Relaxed structures: PbSn3O4

In a sheet of PbSn3O4, every Pb atom was replaced by Ge, Sr or Ba. Each began in the structure of PbSn3O4, and the atoms and the in-plane lattice relaxed within its symmetry.

A sheet of PbSn3O4, relaxed in PBEsol (GPAW):
8
Lattice="7.1374 0 0 0 4.0527 0 0 0 15.3946" pbc="T T F"
Pb 3.569 2.026 6.51
Sn 0 2.026 6.627
O 0 0 7.61
O 3.569 0 7.662
O 1.725 2.026 7.904
O 5.412 2.026 7.904
Sn 1.773 0 8.921
Sn 5.364 0 8.921

A sheet of GeSn3O4, relaxed in PBEsol (GPAW):
8
Lattice="6.7334 0 0 0 4.0653 0 0 0 15.3085" pbc="T T F"
Sn 0 2.033 6.494
Ge 3.367 2.033 6.675
O 0 0 7.51
O 3.367 0 7.46
O 1.757 2.033 7.856
O 4.976 2.033 7.856
Sn 1.71 0 8.85
Sn 5.023 0 8.85

A sheet of SrSn3O4, relaxed in PBEsol (GPAW):
8
Lattice="7.087 0 0 0 4.2586 0 0 0 15.4293" pbc="T T F"
Sr 3.543 2.129 6.611
Sn 0 2.129 6.687
O 0 0 7.486
O 3.543 0 7.592
O 1.615 2.129 7.978
O 5.472 2.129 7.978
Sn 1.744 0 8.86
Sn 5.343 0 8.86

A sheet of BaSn3O4, relaxed in PBEsol (GPAW):
8
Lattice="7.173 0 0 0 4.2484 0 0 0 15.4749" pbc="T T F"
Ba 3.587 2.124 6.423
Sn 0 2.124 6.746
O 0 0 7.541
O 3.587 0 7.681
O 1.629 2.124 8.014
O 5.544 2.124 8.014
Sn 1.764 0 8.911
Sn 5.409 0 8.911

A sheet of BaSn3O4, held on the lattice of PbSn3O4, relaxed in PBEsol (GPAW):
8
Lattice="7.1381 0 0 0 4.0522 0 0 0 15.3946" pbc="T T F"
Ba 3.569 2.026 6.343
Sn 0 2.026 6.689
O 0 0 7.549
O 3.569 0 7.704
O 1.636 2.026 7.956
O 5.502 2.026 7.956
Sn 1.765 0 8.931
Sn 5.373 0 8.931
